Monoclinic CaMg2Al2N4 from first principles

The starting structure is a calculated one, made by putting other elements into a structure from the Materials Project or the Crystallography Open Database and relaxing it with the learned potential PET-OMat.

r2SCAN: meta-GGA DFT (our DFT code), gave the structure
G0W0@r2SCAN: many-body GW (VASP), at the r2SCAN geometry
PBEsol: plane-wave DFT (our DFT code), relaxed for itself

Computing times, on virtual CPUs of a shared AMD EPYC server
Method | k-points | One run
r2SCAN (our DFT code) | 9×9×9 | 2.9 min on 1 CPU
PBEsol (our DFT code) | 9×9×9 | 93 s on 1 CPU
r2SCAN+D3(BJ) (our DFT code) | 9×9×9 | 5.4 min on 2 CPUs
HSEsol (our DFT code) | 5×5×5 | 1.8 min on 2 CPUs
HSE06 (VASP) | 5×5×5 | not given
G0W0@r2SCAN (VASP) | 4×4×4 | not given
evGW0@r2SCAN (VASP) | 3×3×3 | not given
RPA@r2SCAN (VASP) | n/a | not given
G0W0+BSE (VASP) | 8×8×8 | not given
One run is the wall time to compute the 9-atom cell from scratch, at fixed geometry with those k-points, plus any analysis of its bands, orbitals and charges, which differs between methods. The time of a method with +BSE in its name includes its semilocal bands and screening, but not the run whose gap it borrows. The RPA's time for a cell covers about twenty starts of its program, on the primitive cell and several k-meshes, which count as one run.

The G0W0@r2SCAN k-mesh misses a band edge, which was reached by a step of 0.09 eV along the r2SCAN bands.

Property | Method and value
Band gap (eV) | r2SCAN gives 2.81, G0W0@r2SCAN gives 3.70, PBEsol gives 2.19
Formation energy (eV/atom) | r2SCAN gives −1.276, PBEsol gives −1.150
Volume per atom (Å³) | r2SCAN gives 11.95, PBEsol gives 11.96
Mean static permittivity | r2SCAN gives 15.0, PBEsol gives 16.2
Bulk modulus (GPa) | PBEsol gives 133
Harmonic-mean electron mass (m_e) | r2SCAN gives 0.317, PBEsol gives 0.293

In r2SCAN the gap is indirect; the valence edge is mainly N p. The self-consistent evGW0@r2SCAN in the program VASP gives a band gap of 3.73 eV. Excitons were added by the Bethe-Salpeter equation (G0W0+BSE, in VASP), on r2SCAN bands moved rigidly to the gap of G0W0@r2SCAN. The equation's k-mesh and limited bands can put its refractive index 5% off, or 10% near the absorption edge. Too narrow a borrowed gap puts the excitons too low by as much, and an index too high. In G0W0+BSE, the mean refractive index at 589 nm is 2.26.

A sample of this composition has been made, with a cell that fits I4/m (Pust et al., 2014).

At 0 K, r2SCAN finds no imaginary vibration at the zone centre. The RPA's numerical error is about 5 meV per atom in a crystal with a clear gap and 15 in one without, or at times three times that, so it doesn't resolve smaller differences. In RPA@r2SCAN (VASP), at the r2SCAN geometry, this crystal's formation energy from the elements is −1.242 eV/atom.

Monoclinic, Cm (No. 8), with a = 11.290 Å, b = 3.264 Å, c = 8.027 Å, β = 133.3°
N 2a (0.7134, 0, 0.311), 2a (0.5683, 0, 0.810), 2a (0.3729, 0, 0.090), 2a (0.1410, 0, 0.546)
Mg 2a (0.8009, 0, 0.160), 2a (0.3302, 0, 0.516)
Al 2a (0.5867, 0, 0.384), 2a (0.1529, 0, 0.790)
Ca 2a (0.9988, 0, 0.998)